Relaxed structures: SiSn

The amount of Al in SiSn was varied, by putting it in place of one Si atom (site 2 of 3) in cells of 24 and 12 atoms. In each cell the atoms and the lattice relaxed.

SiSn (P3m1), relaxed in r2SCAN (VASP):
{"group": "P3m1", "cell": {"a": 4.253, "c": 10.4}, "sites": [["Si", "1a", 0, 0, 0.5076], ["Si", "1b", "1/3", "2/3", 0.0673], ["Si", "1b", "1/3", "2/3", 0.8418], ["Sn", "1a", 0, 0, 0.758], ["Sn", "1c", "2/3", "1/3", 0.1511], ["Sn", "1c", "2/3", "1/3", 0.4242]]}

SiSn (P3m1), relaxed in r2SCAN+D3(BJ) (GPAW):
{"group": "P3m1", "cell": {"a": 4.233, "c": 10.351}, "sites": [["Si", "1a", 0, 0, 0.5075], ["Si", "1b", "1/3", "2/3", 0.0677], ["Si", "1b", "1/3", "2/3", 0.8416], ["Sn", "1a", 0, 0, 0.7578], ["Sn", "1c", "2/3", "1/3", 0.1514], ["Sn", "1c", "2/3", "1/3", 0.424]]}

SiSn (P3m1), relaxed in PBE (CP2K):
{"group": "P3m1", "cell": {"a": 4.31, "c": 10.529}, "sites": [["Si", "1a", 0, 0, 0.5079], ["Si", "1b", "1/3", "2/3", 0.0665], ["Si", "1b", "1/3", "2/3", 0.8424], ["Sn", "1a", 0, 0, 0.7585], ["Sn", "1c", "2/3", "1/3", 0.1504], ["Sn", "1c", "2/3", "1/3", 0.4243]]}

Al substituting for Si (site 2 of 3) in SiSn (P3m1), 8.33% Al, relaxed in r2SCAN (VASP):
{"group": "P3m1", "cell": {"a": 8.516, "c": 10.457}, "sites": [["Al", "1a", 0, 0, 0.5097], ["Si", "1c", "2/3", "1/3", 0.0614], ["Si", "1c", "2/3", "1/3", 0.8382], ["Si", "3d", 0.1667, 0.3333, 0.8451], ["Si", "3d", 0.1674, 0.3349, 0.0689], ["Si", "3d", 0.5011, 0.0021, 0.5068], ["Sn", "1a", 0, 0, 0.7613], ["Sn", "1b", "1/3", "2/3", 0.1552], ["Sn", "1b", "1/3", "2/3", 0.4262], ["Sn", "3d", 0.0012, 0.5006, 0.7564], ["Sn", "3d", 0.3356, 0.1678, 0.4215], ["Sn", "3d", 0.3363, 0.1682, 0.1506]]}

Al substituting for Si (site 2 of 3) in SiSn (P3m1), 8.33% Al, relaxed in PBEsol (VASP):
{"group": "P3m1", "cell": {"a": 8.489, "c": 10.419}, "sites": [["Al", "1a", 0, 0, 0.5098], ["Si", "1c", "2/3", "1/3", 0.0614], ["Si", "1c", "2/3", "1/3", 0.8375], ["Si", "3d", 0.1667, 0.3334, 0.8449], ["Si", "3d", 0.1676, 0.3351, 0.0695], ["Si", "3d", 0.5011, 0.0023, 0.5066], ["Sn", "1a", 0, 0, 0.7617], ["Sn", "1b", "1/3", "2/3", 0.1559], ["Sn", "1b", "1/3", "2/3", 0.4265], ["Sn", "3d", 0.0013, 0.5007, 0.7563], ["Sn", "3d", 0.3355, 0.1678, 0.4212], ["Sn", "3d", 0.3364, 0.1682, 0.1505]]}

Al substituting for Si (site 2 of 3) in SiSn (P3m1), 8.33% Al, relaxed in PBE (CP2K):
{"group": "P3m1", "cell": {"a": 8.631, "c": 10.586}, "sites": [["Al", "1a", 0, 0, 0.5094], ["Si", "1c", "2/3", "1/3", 0.0607], ["Si", "1c", "2/3", "1/3", 0.8389], ["Si", "3d", 0.1665, 0.333, 0.8456], ["Si", "3d", 0.1673, 0.3346, 0.068], ["Si", "3d", 0.501, 0.002, 0.5071], ["Sn", "1a", 0, 0, 0.7607], ["Sn", "1b", "1/3", "2/3", 0.1541], ["Sn", "1b", "1/3", "2/3", 0.4262], ["Sn", "3d", 0.0012, 0.5006, 0.757], ["Sn", "3d", 0.3352, 0.1676, 0.4222], ["Sn", "3d", 0.3364, 0.1682, 0.1502]]}

Al substituting for Si (site 2 of 3) in SiSn (P3m1), 16.7% Al, relaxed in r2SCAN (VASP):
12
Lattice="4.2518 0 0 -2.1259 3.6821 0 0 0 21.1475" pbc="T T T"
Si 0 2.455 0.626
Sn 2.126 1.227 1.524
Sn 2.126 1.227 4.336
Al 0 0 5.413
Sn 0 0 8.094
Si 0 2.455 9.015
Si 0 2.455 11.355
Sn 2.126 1.227 12.231
Sn 2.126 1.227 15.075
Si 0 0 15.947
Sn 0 0 18.55
Si 0 2.455 19.433

Al substituting for Si (site 2 of 3) in SiSn (P3m1), 16.7% Al, relaxed in PBEsol (VASP):
12
Lattice="4.2372 0 0 -2.1186 3.6695 0 0 0 21.083" pbc="T T T"
Si 0 2.446 0.627
Sn 2.119 1.223 1.522
Sn 2.119 1.223 4.321
Al 0 0 5.397
Sn 0 0 8.071
Si 0 2.446 8.984
Si 0 2.446 11.323
Sn 2.119 1.223 12.196
Sn 2.119 1.223 15.026
Si 0 0 15.896
Sn 0 0 18.491
Si 0 2.446 19.372

Al substituting for Si (site 2 of 3) in SiSn (P3m1), 16.7% Al, relaxed in r2SCAN+D3(BJ) (GPAW):
12
Lattice="4.2319 0 0 -2.1159 3.6649 0 0 0 21.042" pbc="T T T"
Si 0 2.443 0.627
Sn 2.116 1.222 1.515
Sn 2.116 1.222 4.308
Al 0 0 5.388
Sn 0 0 8.055
Si 0 2.443 8.967
Si 0 2.443 11.305
Sn 2.116 1.222 12.175
Sn 2.116 1.222 14.999
Si 0 0 15.865
Sn 0 0 18.457
Si 0 2.443 19.331

Al substituting for Si (site 2 of 3) in SiSn (P3m1), 16.7% Al, relaxed in PBE (CP2K):
12
Lattice="4.31 0 0 -2.155 3.7325 0 0 0 21.4095" pbc="T T T"
Si 0 2.488 0.627
Sn 2.155 1.244 1.54
Sn 2.155 1.244 4.4
Al 0 0 5.481
Sn 0 0 8.195
Si 0 2.488 9.128
Si 0 2.488 11.483
Sn 2.155 1.244 12.374
Sn 2.155 1.244 15.262
Si 0 0 16.146
Sn 0 0 18.785
Si 0 2.488 19.682
